Relaxed structures: Cd2Al3GaS8

Biaxial strain was applied to Cd2Al3GaS8 in the (010) plane. Positive strain is tensile. Indices refer to the conventional cell of the ordered crystal (C2). On the tetragonal axes of the simpler crystal in which Al and Ga aren't told apart, (010) is of the type {001}. The atoms and the rest of the lattice relaxed, so that the only stress is the imposed one.

Cd2Al3GaS8 (C2), +1.5% biaxial strain in the (010) plane, relaxed in r2SCAN (VASP):
{"group": "C2", "cell": {"a": 8.035, "b": 9.952, "c": 8.035, "beta": 90.0}, "sites": [["Al", "2b", 0, 0.0004, 0.5], ["Al", "4c", 0.2495, 0.75, 0.2496], ["Cd", "2a", 0, 0.9999, 0], ["Cd", "2b", 0, 0.5003, 0.5], ["Ga", "2a", 0, 0.4995, 0], ["S", "4c", 0.0076, 0.6361, 0.2293], ["S", "4c", 0.0107, 0.134, 0.7277], ["S", "4c", 0.2275, 0.8665, 0.4892], ["S", "4c", 0.2296, 0.3634, 0.9925]]}

Cd2Al3GaS8 (C2), +1.5% biaxial strain in the (010) plane, relaxed in PBEsol (VASP):
{"group": "C2", "cell": {"a": 7.932, "b": 9.94, "c": 7.931, "beta": 90.0}, "sites": [["Al", "2b", 0, 0.9997, 0.5], ["Al", "4c", 0.2497, 0.25, 0.7505], ["Cd", "2a", 0, 0.0006, 0], ["Cd", "2b", 0, 0.4993, 0.5], ["Ga", "2a", 0, 0.5004, 0], ["S", "4c", 0.0019, 0.3618, 0.7695], ["S", "4c", 0.0047, 0.8639, 0.2703], ["S", "4c", 0.2294, 0.1359, 0.5048], ["S", "4c", 0.2308, 0.6384, 0.0018]]}

Cd2Al3GaS8 (C2), +3% biaxial strain in the (010) plane, relaxed in r2SCAN (VASP):
{"group": "C2", "cell": {"a": 8.154, "b": 9.75, "c": 8.154, "beta": 90.0}, "sites": [["Al", "2b", 0, 0.0005, 0.5], ["Al", "4c", 0.2493, 0.75, 0.2497], ["Cd", "2a", 0, 0.0002, 0], ["Cd", "2b", 0, 0.5001, 0.5], ["Ga", "2a", 0, 0.4991, 0], ["S", "4c", 0.0098, 0.6357, 0.229], ["S", "4c", 0.0128, 0.1339, 0.7274], ["S", "4c", 0.2272, 0.8669, 0.4871], ["S", "4c", 0.2296, 0.3636, 0.9903]]}

Cd2Al3GaS8 (C2), +3% biaxial strain in the (010) plane, relaxed in PBEsol (VASP):
{"group": "C2", "cell": {"a": 8.049, "b": 9.739, "c": 8.049, "beta": 90.0}, "sites": [["Al", "2b", 0, 0.9997, 0.5], ["Al", "4c", 0.2498, 0.25, 0.7505], ["Cd", "2a", 0, 0.0007, 0], ["Cd", "2b", 0, 0.4993, 0.5], ["Ga", "2a", 0, 0.5004, 0], ["S", "4c", 0.0043, 0.3619, 0.7697], ["S", "4c", 0.0068, 0.8641, 0.2705], ["S", "4c", 0.2293, 0.1357, 0.507], ["S", "4c", 0.2306, 0.6383, 0.0041]]}

Cd2Al3GaS8 (C2), +4.5% biaxial strain in the (010) plane, relaxed in r2SCAN (VASP):
{"group": "C2", "cell": {"a": 8.273, "b": 9.541, "c": 8.273, "beta": 90.0}, "sites": [["Al", "2b", 0, 0.0005, 0.5], ["Al", "4c", 0.2495, 0.75, 0.2497], ["Cd", "2a", 0, 0.0001, 0], ["Cd", "2b", 0, 0.5, 0.5], ["Ga", "2a", 0, 0.4994, 0], ["S", "4c", 0.0119, 0.6356, 0.2289], ["S", "4c", 0.0147, 0.1335, 0.7272], ["S", "4c", 0.227, 0.8671, 0.4852], ["S", "4c", 0.2292, 0.3638, 0.9881]]}

Cd2Al3GaS8 (C2), +4.5% biaxial strain in the (010) plane, relaxed in PBEsol (VASP):
{"group": "C2", "cell": {"a": 8.166, "b": 9.53, "c": 8.166, "beta": 90.0}, "sites": [["Al", "2b", 0, 0.9997, 0.5], ["Al", "4c", 0.2498, 0.25, 0.7504], ["Cd", "2a", 0, 0.0006, 0], ["Cd", "2b", 0, 0.4994, 0.5], ["Ga", "2a", 0, 0.5004, 0], ["S", "4c", 0.0064, 0.3619, 0.7699], ["S", "4c", 0.0089, 0.8643, 0.2707], ["S", "4c", 0.2291, 0.1355, 0.509], ["S", "4c", 0.2304, 0.6383, 0.0062]]}

Cd2Al3GaS8 (C2), +4.5% biaxial strain in the (010) plane, other dimensions held, relaxed in r2SCAN (VASP):
{"group": "C2", "cell": {"a": 8.273, "b": 10.146, "c": 8.273, "beta": 90.0}, "sites": [["Al", "2b", 0, 0.0003, 0.5], ["Al", "4c", 0.2496, 0.75, 0.2498], ["Cd", "2a", 0, 0.9997, 0], ["Cd", "2b", 0, 0.5004, 0.5], ["Ga", "2a", 0, 0.4997, 0], ["S", "4c", 0.017, 0.6316, 0.2284], ["S", "4c", 0.0205, 0.1289, 0.7267], ["S", "4c", 0.2266, 0.8714, 0.4795], ["S", "4c", 0.2286, 0.3681, 0.9829]]}

Cd2Al3GaS8 (C2), +4.5% biaxial strain in the (010) plane, other dimensions held, relaxed in PBEsol (VASP):
{"group": "C2", "cell": {"a": 8.166, "b": 10.129, "c": 8.166, "beta": 90.0}, "sites": [["Al", "2b", 0, 0.9998, 0.5], ["Al", "4c", 0.2498, 0.25, 0.7505], ["Cd", "2a", 0, 0.0008, 0], ["Cd", "2b", 0, 0.4991, 0.5], ["Ga", "2a", 0, 0.5003, 0], ["S", "4c", 0.0118, 0.3665, 0.7702], ["S", "4c", 0.015, 0.8692, 0.2711], ["S", "4c", 0.2288, 0.1307, 0.5151], ["S", "4c", 0.23, 0.6335, 0.0117]]}
